Relaxed structures: Cd3PbO4

In Cd3PbO4, every Pb atom was replaced by Ni or Zn. Each began in the structure of Cd3PbO4, and the atoms and the lattice relaxed within its symmetry.

Cd3PbO4 (I4mm), unstable to distortion according to a learned potential, relaxed in rVV10:
{"group": "I4mm", "cell": {"a": 6.084, "c": 7.497}, "sites": [["Cd", "2a", 0, 0, 0.6654], ["Cd", "4b", 0, 0.5, 0.3439], ["O", "8c", 0.2461, 0.2461, 0.2588], ["Pb", "2a", 0, 0, 0.1117]]}

ZnCd3O4 (I4mm), unstable to distortion according to a learned potential, relaxed in rVV10:
{"group": "I4mm", "cell": {"a": 5.867, "c": 6.395}, "sites": [["Cd", "2a", 0, 0, 0.64], ["Cd", "4b", 0, 0.5, 0.4003], ["O", "8c", 0.2395, 0.2395, 0.2214], ["Zn", "2a", 0, 0, 0.174]]}

Cd3NiO4 (I4mm), held on the lattice of Cd3PbO4, relaxed in rVV10:
{"group": "I4mm", "cell": {"a": 6.084, "c": 7.495}, "sites": [["Cd", "2a", 0, 0, 0.624], ["Cd", "4b", 0, 0.5, 0.3333], ["Ni", "2a", 0, 0, 0.2331], ["O", "8c", 0.2257, 0.2257, 0.2441]]}
